Relaxed structures: Sr2PdZn

One point defect at a time was put into Sr2PdZn: Pd-on-Zn antisite; Zn-on-Pd antisite; Zn interstitial. The perfect cell has 28 atoms. Its lattice was held, and the atoms relaxed.

Sr2PdZn (R3m), relaxed in PBEsol:
{"group": "R3m", "cell": {"a": 4.398, "c": 23.031}, "sites": [["Pd", "3a", 0, 0, 0.4198], ["Sr", "3a", 0, 0, 0.0007], ["Sr", "3a", 0, 0, 0.1731], ["Zn", "3a", 0, 0, 0.7537]]}

Sr2PdZn (R3m), relaxed in r2SCAN+D3(BJ)-ATM:
{"group": "R3m", "cell": {"a": 4.403, "c": 23.424}, "sites": [["Pd", "3a", 0, 0, 0.4198], ["Sr", "3a", 0, 0, 0.1739], ["Sr", "3a", 0, 0, 0.9999], ["Zn", "3a", 0, 0, 0.7537]]}

A neutral Pd-on-Zn antisite in Sr2PdZn (R3m), 28-atom cell, relaxed in r2SCAN:
{"group": "R3", "cell": {"a": 11.712, "c": 23.651}, "sites": [["Pd", "3a", 0, 0, 0.419], ["Pd", "3a", 0, 0, 0.7542], ["Pd", "9b", 0.045, 0.2381, 0.0867], ["Pd", "9b", 0.132, 0.716, 0.4197], ["Sr", "3a", 0, 0, 0.0009], ["Sr", "3a", 0, 0, 0.1735], ["Sr", "9b", 0.0454, 0.2299, 0.8377], ["Sr", "9b", 0.0467, 0.2304, 0.6695], ["Sr", "9b", 0.1438, 0.717, 0.0005], ["Sr", "9b", 0.1444, 0.716, 0.1729], ["Zn", "9b", 0.0473, 0.2367, 0.42], ["Zn", "9b", 0.1435, 0.7114, 0.7541]]}

A neutral Pd-on-Zn antisite in Sr2PdZn (R3m), 28-atom cell, relaxed in PBEsol:
{"group": "R3", "cell": {"a": 11.635, "c": 23.031}, "sites": [["Pd", "3a", 0, 0, 0.4189], ["Pd", "3a", 0, 0, 0.7542], ["Pd", "9b", 0.0455, 0.2382, 0.0867], ["Pd", "9b", 0.1326, 0.7159, 0.4197], ["Sr", "3a", 0, 0, 0.0007], ["Sr", "3a", 0, 0, 0.1737], ["Sr", "9b", 0.0452, 0.2297, 0.8381], ["Sr", "9b", 0.0465, 0.2302, 0.6691], ["Sr", "9b", 0.1436, 0.7168, 0.0002], ["Sr", "9b", 0.1442, 0.7158, 0.1731], ["Zn", "9b", 0.0471, 0.2368, 0.4201], ["Zn", "9b", 0.1437, 0.7119, 0.7541]]}

A neutral Pd-on-Zn antisite in Sr2PdZn (R3m), 28-atom cell, relaxed in r2SCAN+D3(BJ)-ATM:
{"group": "R3", "cell": {"a": 11.649, "c": 23.424}, "sites": [["Pd", "3a", 0, 0, 0.4189], ["Pd", "3a", 0, 0, 0.7542], ["Pd", "9b", 0.0451, 0.2382, 0.0867], ["Pd", "9b", 0.1321, 0.716, 0.4196], ["Sr", "3a", 0, 0, 0], ["Sr", "3a", 0, 0, 0.1745], ["Sr", "9b", 0.0454, 0.2301, 0.8387], ["Sr", "9b", 0.0468, 0.2307, 0.6686], ["Sr", "9b", 0.1438, 0.717, 0.9995], ["Sr", "9b", 0.1444, 0.7158, 0.1739], ["Zn", "9b", 0.0471, 0.2367, 0.4201], ["Zn", "9b", 0.1435, 0.7114, 0.7542]]}

A neutral Zn-on-Pd antisite in Sr2PdZn (R3m), 28-atom cell, relaxed in r2SCAN:
{"group": "R3", "cell": {"a": 11.712, "c": 23.651}, "sites": [["Pd", "9b", 0.0486, 0.2383, 0.6581], ["Pd", "9b", 0.1429, 0.7143, 0.9911], ["Sr", "3a", 0, 0, 0.5723], ["Sr", "3a", 0, 0, 0.7447], ["Sr", "9b", 0.0453, 0.2373, 0.4104], ["Sr", "9b", 0.0459, 0.2384, 0.2394], ["Sr", "9b", 0.1384, 0.7144, 0.7446], ["Sr", "9b", 0.1387, 0.7153, 0.572], ["Zn", "3a", 0, 0, 0.3247], ["Zn", "3a", 0, 0, 0.9918], ["Zn", "9b", 0.047, 0.2366, 0.9916], ["Zn", "9b", 0.1444, 0.7159, 0.3253]]}

A neutral Zn-on-Pd antisite in Sr2PdZn (R3m), 28-atom cell, relaxed in PBEsol:
{"group": "R3", "cell": {"a": 11.635, "c": 23.031}, "sites": [["Pd", "9b", 0.0493, 0.2388, 0.6582], ["Pd", "9b", 0.1426, 0.7141, 0.991], ["Sr", "3a", 0, 0, 0.572], ["Sr", "3a", 0, 0, 0.7451], ["Sr", "9b", 0.0451, 0.2372, 0.4108], ["Sr", "9b", 0.0458, 0.2384, 0.2389], ["Sr", "9b", 0.138, 0.7146, 0.7452], ["Sr", "9b", 0.1385, 0.7155, 0.5715], ["Zn", "3a", 0, 0, 0.3246], ["Zn", "3a", 0, 0, 0.9918], ["Zn", "9b", 0.0473, 0.2366, 0.9917], ["Zn", "9b", 0.1449, 0.7163, 0.3253]]}

A neutral Zn-on-Pd antisite in Sr2PdZn (R3m), 28-atom cell, relaxed in r2SCAN+D3(BJ)-ATM:
{"group": "R3", "cell": {"a": 11.649, "c": 23.424}, "sites": [["Pd", "9b", 0.0485, 0.2382, 0.6581], ["Pd", "9b", 0.1429, 0.7143, 0.991], ["Sr", "3a", 0, 0, 0.5715], ["Sr", "3a", 0, 0, 0.7457], ["Sr", "9b", 0.0452, 0.2372, 0.4113], ["Sr", "9b", 0.046, 0.2385, 0.2385], ["Sr", "9b", 0.1386, 0.7143, 0.7455], ["Sr", "9b", 0.1389, 0.7154, 0.5711], ["Zn", "3a", 0, 0, 0.3247], ["Zn", "3a", 0, 0, 0.9918], ["Zn", "9b", 0.047, 0.2364, 0.9916], ["Zn", "9b", 0.1443, 0.7158, 0.3254]]}

A neutral Zn interstitial in Sr2PdZn (R3m), 28-atom cell, relaxed in r2SCAN:
{"group": "R3", "cell": {"a": 11.712, "c": 23.651}, "sites": [["Pd", "3a", 0, 0, 0.5627], ["Pd", "9b", 0.0492, 0.2383, 0.2293], ["Pd", "9b", 0.1424, 0.7139, 0.5636], ["Sr", "3a", 0, 0, 0.1435], ["Sr", "3a", 0, 0, 0.3155], ["Sr", "9b", 0.0461, 0.2377, 0.9823], ["Sr", "9b", 0.0464, 0.2387, 0.8103], ["Sr", "9b", 0.1388, 0.7142, 0.3159], ["Sr", "9b", 0.1422, 0.713, 0.1441], ["Zn", "3a", 0, 0, 0.7278], ["Zn", "3a", 0, 0, 0.8961], ["Zn", "9b", 0.047, 0.2373, 0.5635], ["Zn", "9b", 0.1444, 0.7161, 0.8961]]}

A neutral Zn interstitial in Sr2PdZn (R3m), 28-atom cell, relaxed in PBEsol:
{"group": "R3", "cell": {"a": 11.635, "c": 23.031}, "sites": [["Pd", "3a", 0, 0, 0.5646], ["Pd", "9b", 0.0495, 0.2383, 0.2291], ["Pd", "9b", 0.1425, 0.7139, 0.5633], ["Sr", "3a", 0, 0, 0.1431], ["Sr", "3a", 0, 0, 0.3156], ["Sr", "9b", 0.046, 0.2394, 0.8099], ["Sr", "9b", 0.0466, 0.2372, 0.9823], ["Sr", "9b", 0.1372, 0.7145, 0.3163], ["Sr", "9b", 0.1429, 0.713, 0.1443], ["Zn", "3a", 0, 0, 0.7266], ["Zn", "3a", 0, 0, 0.895], ["Zn", "9b", 0.0471, 0.2374, 0.5643], ["Zn", "9b", 0.1446, 0.7164, 0.8958]]}

A neutral Zn interstitial in Sr2PdZn (R3m), 28-atom cell, relaxed in r2SCAN+D3(BJ)-ATM:
{"group": "R3", "cell": {"a": 11.649, "c": 23.424}, "sites": [["Pd", "3a", 0, 0, 0.5633], ["Pd", "9b", 0.0495, 0.2385, 0.2293], ["Pd", "9b", 0.1424, 0.7138, 0.5635], ["Sr", "3a", 0, 0, 0.1425], ["Sr", "3a", 0, 0, 0.3164], ["Sr", "9b", 0.046, 0.2374, 0.9832], ["Sr", "9b", 0.0463, 0.2395, 0.8094], ["Sr", "9b", 0.1377, 0.7144, 0.3168], ["Sr", "9b", 0.1423, 0.7128, 0.1433], ["Zn", "3a", 0, 0, 0.7274], ["Zn", "3a", 0, 0, 0.8957], ["Zn", "9b", 0.047, 0.2372, 0.5638], ["Zn", "9b", 0.1447, 0.7164, 0.8959]]}
